Relaxed structures: MgZn6Te7

One point defect at a time was put into MgZn6Te7: Zn vacancy (site 2 of 6); Te-on-Zn antisite (site 6 of 6); Te vacancy (site 3 of 7). The perfect cell has 42 atoms. Its lattice was held, and the atoms relaxed.

MgZn6Te7 (R3m), relaxed in PBEsol:
{"group": "R3m", "cell": {"a": 4.318, "c": 74.441}, "sites": [["Mg", "3a", 0, 0, 0.0711], ["Te", "3a", 0, 0, 0.0335], ["Te", "3a", 0, 0, 0.1794], ["Te", "3a", 0, 0, 0.3199], ["Te", "3a", 0, 0, 0.4659], ["Te", "3a", 0, 0, 0.6064], ["Te", "3a", 0, 0, 0.7524], ["Te", "3a", 0, 0, 0.8929], ["Zn", "3a", 0, 0, 0.2147], ["Zn", "3a", 0, 0, 0.3552], ["Zn", "3a", 0, 0, 0.5012], ["Zn", "3a", 0, 0, 0.6417], ["Zn", "3a", 0, 0, 0.7877], ["Zn", "3a", 0, 0, 0.9282]]}

A neutral Zn vacancy (site 2 of 6) in MgZn6Te7 (R3m), 42-atom cell, relaxed in PBEsol:
41
Lattice="0 -7.4798 0 -6.4777 -3.7399 0 0 2.4933 -24.8138" pbc="T T T"
Te -4.321 -7.481 -23.835
Te -6.475 -3.741 -23.835
Te -2.159 -3.738 -23.834
Zn -2.159 -6.235 -22.973
Zn -4.317 -2.493 -22.965
Zn -0.001 -2.493 -22.965
Te -2.159 -6.234 -20.324
Te -4.317 -2.492 -20.318
Te -0.001 -2.492 -20.318
Zn -4.317 -4.987 -19.447
Zn -0.001 -4.987 -19.447
Zn -2.159 -1.245 -19.44
Te -4.318 -4.986 -16.809
Te -0.001 -4.986 -16.809
Te -2.159 -1.246 -16.799
Zn -4.323 -7.477 -15.922
Zn -6.474 -3.737 -15.922
Zn -2.159 -3.743 -15.921
Te -4.314 -7.482 -13.296
Te -2.159 -3.735 -13.296
Te -0.004 -0.003 -13.296
Zn -6.469 -6.238 -12.376
Zn -2.159 -6.224 -12.376
Zn -4.327 -2.498 -12.376
Te -2.159 -6.359 -9.784
Te -4.21 -2.429 -9.784
Te -0.109 -2.429 -9.784
Zn -4.317 -4.984 -9.059
Zn -0.001 -4.984 -9.059
Te -2.159 -1.249 -6.73
Te -4.319 -4.987 -6.393
Te 0 -4.987 -6.393
Mg -4.205 -7.545 -5.385
Mg -2.159 -3.612 -5.384
Mg -0.113 -0.066 -5.385
Te -4.315 -7.482 -2.544
Te -2.159 -3.737 -2.543
Te -0.003 -0.003 -2.544
Zn -2.159 -6.236 -1.673
Zn -4.317 -2.493 -1.674
Zn -0.001 -2.493 -1.674

A neutral Zn vacancy (site 2 of 6) in MgZn6Te7 (R3m), 42-atom cell, relaxed in r2SCAN:
41
Lattice="0 -7.5355 0 -6.526 -3.7678 0 0 2.5118 -24.9967" pbc="T T T"
Te -4.352 -7.537 -24.011
Te -6.525 -3.77 -24.011
Te -2.175 -3.768 -24.012
Zn -2.175 -6.281 -23.144
Zn -4.35 -2.513 -23.141
Zn -0.001 -2.513 -23.141
Te -2.175 -6.28 -20.476
Te -4.35 -2.512 -20.475
Te -0.001 -2.512 -20.475
Zn -4.351 -5.024 -19.598
Zn 0 -5.024 -19.598
Zn -2.175 -1.255 -19.595
Te -4.351 -5.022 -16.942
Te 0 -5.022 -16.942
Te -2.175 -1.254 -16.936
Zn -4.353 -7.532 -16.051
Zn -6.523 -3.764 -16.051
Zn -2.175 -3.769 -16.052
Te -4.344 -7.537 -13.409
Te -2.175 -3.757 -13.409
Te -0.007 -0.002 -13.409
Zn -6.515 -6.284 -12.48
Zn -2.175 -6.264 -12.481
Zn -4.362 -2.516 -12.48
Te -2.175 -6.365 -9.875
Te -4.277 -2.467 -9.875
Te -0.073 -2.467 -9.875
Zn -4.349 -5.021 -9.099
Zn -0.001 -5.021 -9.099
Te -2.175 -1.259 -6.636
Te -4.35 -5.025 -6.423
Te 0 -5.025 -6.423
Mg -4.268 -7.585 -5.41
Mg -2.175 -3.675 -5.408
Mg -0.082 -0.049 -5.41
Te -4.35 -7.539 -2.562
Te -2.175 -3.769 -2.56
Te -0.001 -0.004 -2.562
Zn -2.175 -6.285 -1.688
Zn -4.349 -2.513 -1.687
Zn -0.002 -2.513 -1.687

A neutral Te-on-Zn antisite (site 6 of 6) in MgZn6Te7 (R3m), 42-atom cell, relaxed in PBEsol:
42
Lattice="0 -7.4798 0 -6.4777 -3.7399 0 0 2.4933 -24.8138" pbc="T T T"
Te -1.843 -3.946 -24.009
Te -0.316 -0.206 -24.009
Te -4.318 -0.116 -23.883
Zn -6.309 -6.275 -22.988
Zn -2.328 -6.275 -22.988
Te -4.318 -3.438 -22.616
Te -6.465 -6.187 -20.35
Te -2.172 -6.187 -20.35
Te -4.318 -2.444 -19.865
Zn -4.318 -5.03 -19.351
Zn -0.094 -4.889 -19.406
Zn -2.065 -1.149 -19.406
Te -0.023 -4.977 -16.785
Te -2.136 -1.237 -16.785
Te -4.318 -5.028 -16.739
Zn -4.318 -7.514 -15.924
Zn -6.464 -3.734 -15.932
Zn -2.173 -3.734 -15.932
Te -4.318 -7.481 -13.315
Te -6.472 -3.722 -13.321
Te -2.165 -3.722 -13.321
Zn -2.159 -6.22 -12.491
Zn -4.318 -2.483 -12.459
Zn 0 -2.48 -12.491
Te -2.158 -6.207 -9.877
Te -4.318 -2.465 -9.854
Te -0.001 -2.468 -9.877
Zn -4.318 -4.964 -9.044
Zn -0.005 -4.956 -9.03
Zn -2.154 -1.216 -9.03
Te -4.318 -4.947 -6.436
Te -0.007 -4.941 -6.418
Te -2.152 -1.202 -6.418
Mg -4.318 -7.435 -5.36
Mg -6.465 -3.696 -5.348
Mg -2.172 -3.696 -5.348
Te -4.318 -7.352 -2.591
Te -6.439 -3.611 -2.579
Te -2.198 -3.611 -2.579
Zn -2.151 -6.113 -1.79
Zn -0.008 -2.373 -1.79
Zn -4.318 -9.789 -1.616

A neutral Te-on-Zn antisite (site 6 of 6) in MgZn6Te7 (R3m), 42-atom cell, relaxed in r2SCAN:
42
Lattice="0 -7.5355 0 -6.526 -3.7678 0 0 2.5118 -24.9967" pbc="T T T"
Te -1.884 -3.976 -24.196
Te -0.292 -0.208 -24.196
Te -4.351 -7.572 -24.092
Zn -6.394 -6.336 -23.166
Zn -2.307 -6.336 -23.166
Te -4.351 -3.423 -22.792
Te -6.519 -6.245 -20.498
Te -2.183 -6.245 -20.498
Te -4.351 -2.471 -20.01
Zn -4.351 -5.077 -19.49
Zn -0.092 -4.937 -19.538
Zn -2.083 -1.169 -19.538
Te -4.351 -5.065 -16.857
Te -0.025 -5.011 -16.897
Te -2.15 -1.243 -16.897
Zn -4.351 -7.565 -16.031
Zn -6.512 -3.76 -16.038
Zn -2.189 -3.76 -16.038
Te -4.351 -7.534 -13.403
Te -6.521 -3.749 -13.408
Te -2.18 -3.749 -13.408
Zn -2.175 -6.264 -12.568
Zn 0 -2.497 -12.568
Zn -4.351 -2.499 -12.545
Te -2.174 -6.251 -9.936
Te -4.351 -2.481 -9.92
Te -0.001 -2.484 -9.936
Zn -4.351 -4.996 -9.096
Zn -0.004 -4.992 -9.083
Zn -2.172 -1.224 -9.083
Te -4.351 -4.975 -6.468
Te -0.006 -4.975 -6.45
Te -2.169 -1.207 -6.45
Mg -4.351 -7.482 -5.419
Mg -6.516 -3.719 -5.402
Mg -2.185 -3.719 -5.402
Te -4.351 -7.415 -2.643
Te -6.489 -3.658 -2.623
Te -2.212 -3.658 -2.623
Zn -2.165 -6.178 -1.823
Zn -0.01 -2.41 -1.823
Zn -4.351 -9.873 -1.661

A neutral Te vacancy (site 3 of 7) in MgZn6Te7 (R3m), 42-atom cell, relaxed in PBEsol:
41
Lattice="0 -7.4798 0 -6.4777 -3.7399 0 0 2.4933 -24.8138" pbc="T T T"
Te -4.318 -7.491 -23.861
Te -2.159 -3.728 -23.847
Te 0 0.012 -23.847
Zn -6.471 -6.222 -22.961
Zn -2.165 -6.222 -22.961
Zn -4.318 -2.482 -22.93
Te -6.471 -6.158 -20.304
Te -2.166 -6.158 -20.304
Te -4.318 -2.411 -20.273
Zn -4.318 -4.903 -19.39
Zn -0.017 -4.902 -19.39
Zn -2.143 -1.162 -19.39
Te -4.318 -4.856 -16.735
Te -0.042 -4.827 -16.732
Te -2.117 -1.088 -16.732
Zn -4.318 -7.375 -15.9
Zn -6.426 -3.555 -15.797
Zn -2.211 -3.555 -15.797
Te -4.318 -7.31 -13.263
Te -6.389 -3.455 -13.128
Te -2.248 -3.455 -13.128
Zn -6.443 -6.009 -12.432
Zn -2.194 -6.009 -12.432
Zn -4.318 -2.136 -11.885
Te -2.033 -6.376 -9.854
Te -0.126 -2.636 -9.854
Zn -5.684 -8.874 -9.459
Zn -2.953 -1.394 -9.459
Zn -4.318 -5.747 -8.785
Te -6.369 -8.946 -6.741
Te -2.268 -1.466 -6.741
Te -4.318 -5.216 -6.269
Mg -2.019 -3.903 -5.52
Mg -0.141 -0.163 -5.52
Mg -4.318 -7.812 -5.31
Te -2.14 -3.796 -2.65
Te -0.019 -0.056 -2.65
Te -4.318 -7.546 -2.526
Zn -2.14 -6.27 -1.686
Zn -4.318 -2.577 -1.706
Zn -0.019 -2.53 -1.686
